Relaxed structures: PtNi3Si4

The amount of Sn in PtNi3Si4 was varied, by putting it in place of one Si atom (site 2 of 4) in cells of 32 and 16 atoms. In each cell the atoms and the lattice relaxed.

PtNi3Si4 (Pmc21), relaxed in PBE (VASP):
{"group": "Pmc2_1", "cell": {"a": 3.39, "b": 11.5, "c": 5.332}, "sites": [["Ni", "2a", 0, 0.2303, 0.0058], ["Ni", "2a", 0, 0.2873, 0.5074], ["Ni", "2b", 0.5, 0.4681, 0.4919], ["Pt", "2b", 0.5, 0.0348, 0.0014], ["Si", "2a", 0, 0.1003, 0.6747], ["Si", "2a", 0, 0.4209, 0.1795], ["Si", "2b", 0.5, 0.1841, 0.3168], ["Si", "2b", 0.5, 0.3412, 0.8224]]}

PtNi3Si4 (Pmc21), relaxed in r2SCAN+rVV10 (VASP):
{"group": "Pmc2_1", "cell": {"a": 3.358, "b": 11.385, "c": 5.277}, "sites": [["Ni", "2a", 0, 0.2305, 0.0056], ["Ni", "2a", 0, 0.2876, 0.507], ["Ni", "2b", 0.5, 0.4681, 0.4926], ["Pt", "2b", 0.5, 0.0348, 0.0011], ["Si", "2a", 0, 0.101, 0.6741], ["Si", "2a", 0, 0.4208, 0.1792], ["Si", "2b", 0.5, 0.1842, 0.3174], ["Si", "2b", 0.5, 0.3415, 0.823]]}

Sn substituting for Si (site 2 of 4) in PtNi3Si4 (Pmc21), 6.25% Sn, relaxed in PBE (VASP):
32
Lattice="-3.4305 0.0104 -5.3605 3.4305 0.0104 -5.3605 0 -11.5635 0.0223" pbc="T T T"
Ni -0.002 -8.867 -10.669
Si 0.029 -1.094 -9.762
Si -0.004 -6.682 -9.737
Ni -0.129 -2.682 -8.084
Ni -0.003 -8.215 -7.983
Si -0.01 -10.361 -7.079
Si -0.046 -4.882 -7.049
Sn 1.715 -2.212 -6.37
Si -1.715 -2.06 -6.353
Si -1.715 -7.615 -6.288
Si 1.715 -7.626 -6.3
Pt -1.715 -11.113 -5.366
Ni -1.715 -5.458 -5.352
Ni 1.715 -5.425 -5.425
Pt 1.715 -11.103 -5.327
Ni 0.002 -8.878 -5.309
Ni -3.249 -3.368 -5.251
Ni -0.181 -3.368 -5.251
Si 0.004 -6.692 -4.376
Si -0.029 -1.104 -4.402
Si -1.715 -9.374 -3.664
Si 1.715 -4.029 -3.667
Si 1.715 -9.41 -3.631
Si -1.715 -3.965 -3.555
Ni 1.715 -6.185 -2.717
Ni -1.715 -6.138 -2.678
Ni 0.129 -2.693 -2.724
Pt 1.715 -0.368 -2.688
Pt -1.715 -0.237 -2.734
Ni 0.003 -8.225 -2.622
Si 0.01 -10.371 -1.719
Si 0.046 -4.892 -1.688

Sn substituting for Si (site 2 of 4) in PtNi3Si4 (Pmc21), 12.5% Sn, relaxed in PBE (VASP):
16
Lattice="-3.4419 0 0 0 0.0175 -5.434 0 -11.6329 0.0376" pbc="T T T"
Ni 0 -8.909 -5.369
Ni 0 -3.518 -5.247
Si 0 -6.732 -4.419
Si 0 -1.049 -4.435
Si -1.721 -9.416 -3.688
Si -1.721 -4.052 -3.662
Ni 0 -2.723 -2.853
Pt -1.721 -0.218 -2.778
Ni -1.721 -6.201 -2.71
Ni 0 -8.256 -2.648
Si 0 -10.396 -1.72
Si 0 -4.933 -1.695
Sn -1.721 -2.189 -1.022
Si -1.721 -7.676 -0.936
Pt -1.721 -11.137 0.02
Ni -1.721 -5.518 -0.008

Sn substituting for Si (site 2 of 4) in PtNi3Si4 (Pmc21), 12.5% Sn, relaxed in r2SCAN+rVV10 (VASP):
16
Lattice="-3.4096 0 0 0 0.0185 -5.3746 0 -11.4988 0.0397" pbc="T T T"
Ni 0 -8.804 -5.312
Ni 0 -3.461 -5.19
Si 0 -6.653 -4.372
Si 0 -1.052 -4.394
Si -1.705 -9.309 -3.642
Si -1.705 -4.002 -3.617
Ni 0 -2.69 -2.814
Ni -1.705 -6.127 -2.674
Pt -1.705 -0.227 -2.747
Ni 0 -8.158 -2.621
Si 0 -10.274 -1.704
Si 0 -4.868 -1.676
Sn -1.705 -2.174 -1.015
Si -1.705 -7.582 -0.92
Pt -1.705 -11.016 0.021
Ni -1.705 -5.446 -0.002
